Relaxed structures: Si2N2O

In Si2N2O, every Si atom was replaced by Ti or Ge. Each began in the structure of Si2N2O, and the atoms and the lattice relaxed within its symmetry.

Si2N2O (Cmc21), relaxed in PBEsol (GPAW):
{"group": "Cmc2_1", "cell": {"a": 8.956, "b": 5.53, "c": 4.878}, "sites": [["N", "8b", 0.2172, 0.1244, 0.1171], ["O", "4a", 0, 0.2155, 0.7157], ["Si", "8b", 0.1765, 0.1513, 0.7714]]}
